Relaxed structures: NiPSe3

Biaxial strain was applied to NiPSe3 in the (0001) plane. Positive strain is tensile. Indices refer to the conventional cell of the ordered crystal (R-3). The atoms and the rest of the lattice relaxed, so that the only stress is the imposed one.

NiPSe3 (R3), spin-polarized, relaxed in r2SCAN+rVV10 (VASP):
{"group": "R3", "cell": {"a": 6.139, "c": 19.689}, "sites": [["Ni", "3a", 0, 0, 0.1666], ["Ni", "3a", 0, 0, 0.8333], ["P", "3a", 0, 0, 0.4446], ["P", "3a", 0, 0, 0.5557], ["Se", "9b", 0.0001, 0.3493, 0.4192], ["Se", "9b", 0.0163, 0.6829, 0.9141]]}

NiPSe3 (started in R3), spin-polarized, relaxed in rev-vdW-DF2 (VASP):
{"group": "R-3", "cell": {"a": 6.15, "c": 19.148}, "sites": [["Ni", "6c", 0, 0, 0.1663], ["P", "6c", 0, 0, 0.4419], ["Se", "18f", 0.0011, 0.3584, 0.4187]]}

NiPSe3 (R3), -1.5% biaxial strain in the (0001) plane, spin-polarized, relaxed in r2SCAN+rVV10 (VASP):
{"group": "R3", "cell": {"a": 6.048, "c": 19.85}, "sites": [["Ni", "3a", 0, 0, 0.1666], ["Ni", "3a", 0, 0, 0.8334], ["P", "3a", 0, 0, 0.4449], ["P", "3a", 0, 0, 0.5553], ["Se", "9b", 0.0002, 0.3524, 0.4191], ["Se", "9b", 0.0192, 0.6856, 0.9142]]}

NiPSe3 (R3), -1.5% biaxial strain in the (0001) plane, spin-polarized, relaxed in rev-vdW-DF2 (VASP):
{"group": "R3", "cell": {"a": 6.058, "c": 19.392}, "sites": [["Ni", "3a", 0, 0, 0.1664], ["Ni", "3a", 0, 0, 0.8336], ["P", "3a", 0, 0, 0.4425], ["P", "3a", 0, 0, 0.5574], ["Se", "9b", 0.001, 0.3606, 0.4186], ["Se", "9b", 0.0272, 0.6929, 0.9148]]}

NiPSe3 (R3), -0.75% biaxial strain in the (0001) plane, spin-polarized, relaxed in r2SCAN+rVV10 (VASP):
{"group": "R-3", "cell": {"a": 6.094, "c": 19.757}, "sites": [["Ni", "6c", 0, 0, 0.1666], ["P", "6c", 0, 0, 0.4446], ["Se", "18f", 0.0002, 0.351, 0.4192]]}

NiPSe3 (R3), -0.75% biaxial strain in the (0001) plane, spin-polarized, relaxed in rev-vdW-DF2 (VASP):
{"group": "R-3", "cell": {"a": 6.104, "c": 19.272}, "sites": [["Ni", "6c", 0, 0, 0.1664], ["P", "6c", 0, 0, 0.4422], ["Se", "18f", 0.001, 0.6416, 0.4187]]}

NiPSe3 (R3), +0.75% biaxial strain in the (0001) plane, spin-polarized, relaxed in r2SCAN+rVV10 (VASP):
{"group": "R3", "cell": {"a": 6.186, "c": 19.6}, "sites": [["Ni", "3a", 0, 0, 0.1667], ["Ni", "3a", 0, 0, 0.8333], ["P", "3a", 0, 0, 0.4443], ["P", "3a", 0, 0, 0.5559], ["Se", "9b", 0.0001, 0.3478, 0.4192], ["Se", "9b", 0.0148, 0.6815, 0.914]]}

NiPSe3 (R3), +0.75% biaxial strain in the (0001) plane, spin-polarized, relaxed in rev-vdW-DF2 (VASP):
{"group": "R-3", "cell": {"a": 6.197, "c": 19.017}, "sites": [["Ni", "6c", 0, 0, 0.1663], ["P", "6c", 0, 0, 0.4416], ["Se", "18f", 0.0011, 0.3573, 0.4188]]}

NiPSe3 (R3), +1.5% biaxial strain in the (0001) plane, spin-polarized, relaxed in r2SCAN+rVV10 (VASP):
{"group": "R-3", "cell": {"a": 6.232, "c": 19.505}, "sites": [["Ni", "6c", 0, 0, 0.1667], ["P", "6c", 0, 0, 0.444], ["Se", "18f", 0.0001, 0.6534, 0.4193]]}

NiPSe3 (R3), +1.5% biaxial strain in the (0001) plane, spin-polarized, relaxed in rev-vdW-DF2 (VASP):
{"group": "R-3", "cell": {"a": 6.243, "c": 18.883}, "sites": [["Ni", "6c", 0, 0, 0.1663], ["P", "6c", 0, 0, 0.4412], ["Se", "18f", 0.0012, 0.3564, 0.4188]]}

NiPSe3 (R3), +1.5% biaxial strain in the (0001) plane, other dimensions held, spin-polarized, relaxed in r2SCAN+rVV10 (VASP):
{"group": "R-3", "cell": {"a": 6.232, "c": 19.678}, "sites": [["Ni", "6c", 0, 0, 0.1667], ["P", "6c", 0, 0, 0.4444], ["Se", "18f", 0.0001, 0.6534, 0.4199]]}

NiPSe3 (R3), +1.5% biaxial strain in the (0001) plane, other dimensions held, spin-polarized, relaxed in rev-vdW-DF2 (VASP):
{"group": "R3", "cell": {"a": 6.243, "c": 19.148}, "sites": [["Ni", "3a", 0, 0, 0.1664], ["Ni", "3a", 0, 0, 0.8336], ["P", "3a", 0, 0, 0.442], ["P", "3a", 0, 0, 0.558], ["Se", "9b", 0.001, 0.3559, 0.4197], ["Se", "9b", 0.0225, 0.6882, 0.9137]]}
